Relaxed structures: HfNbN2

In HfNbN2, one Hf atom in 9 was replaced by Ti, Zr or Ta. All runs used one cell of 36 atoms, in which the atoms and the lattice relaxed.

HfNbN2 (P3m1), relaxed in PBEsol (Quantum ESPRESSO):
{"group": "P3m1", "cell": {"a": 3.024, "c": 5.493}, "sites": [["Hf", "1b", "1/3", "2/3", 0.5], ["N", "1a", 0, 0, 0.2431], ["N", "1a", 0, 0, 0.7569], ["Nb", "1c", "2/3", "1/3", 0.9999]]}

Ti substituting for Hf in HfNbN2 (P3m1), 1 in 9, relaxed in PBEsol (Quantum ESPRESSO):
{"group": "R3m", "cell": {"a": 9.044, "c": 16.427}, "sites": [["Hf", "3a", 0, 0, 0.2775], ["Hf", "3a", 0, 0, 0.6114], ["Hf", "18c", 0.0035, 0.3362, 0.6111], ["N", "9b", 0.2193, 0.1097, 0.8595], ["N", "9b", 0.2194, 0.1097, 0.0293], ["N", "9b", 0.2218, 0.4436, 0.3632], ["N", "9b", 0.2219, 0.4437, 0.1926], ["N", "9b", 0.2221, 0.1111, 0.3632], ["N", "9b", 0.2221, 0.4443, 0.8588], ["Nb", "9b", 0.1108, 0.5554, 0.1113], ["Nb", "9b", 0.1108, 0.2217, 0.7781], ["Nb", "9b", 0.1109, 0.2217, 0.1106], ["Ti", "3a", 0, 0, 0.9444]]}

Zr substituting for Hf in HfNbN2 (P3m1), 1 in 9, relaxed in PBEsol (Quantum ESPRESSO):
{"group": "R3m", "cell": {"a": 9.077, "c": 16.487}, "sites": [["Hf", "3a", 0, 0, 0.611], ["Hf", "3a", 0, 0, 0.9444], ["Hf", "18c", 0.0001, 0.3332, 0.9444], ["N", "9b", 0.2211, 0.4422, 0.8584], ["N", "9b", 0.2211, 0.4422, 0.0306], ["N", "9b", 0.2221, 0.111, 0.03], ["N", "9b", 0.2221, 0.1111, 0.8588], ["N", "9b", 0.2222, 0.4444, 0.3632], ["N", "9b", 0.2222, 0.4444, 0.1923], ["Nb", "9b", 0.1109, 0.2219, 0.1114], ["Nb", "9b", 0.111, 0.2219, 0.7776], ["Nb", "9b", 0.1111, 0.2221, 0.4444], ["Zr", "3a", 0, 0, 0.2779]]}

Ta substituting for Hf in HfNbN2 (P3m1), 1 in 9, relaxed in PBEsol (Quantum ESPRESSO):
{"group": "R3m", "cell": {"a": 9.047, "c": 16.494}, "sites": [["Hf", "3a", 0, 0, 0.6109], ["Hf", "3a", 0, 0, 0.9447], ["Hf", "18c", 0.0005, 0.3311, 0.2778], ["N", "9b", 0.2188, 0.1094, 0.1925], ["N", "9b", 0.2188, 0.1094, 0.3629], ["N", "9b", 0.2218, 0.4435, 0.6965], ["N", "9b", 0.2219, 0.111, 0.6969], ["N", "9b", 0.222, 0.444, 0.192], ["N", "9b", 0.2221, 0.4442, 0.5259], ["Nb", "9b", 0.1109, 0.5554, 0.4446], ["Nb", "9b", 0.1109, 0.5555, 0.1115], ["Nb", "9b", 0.111, 0.2221, 0.1106], ["Ta", "3a", 0, 0, 0.2776]]}
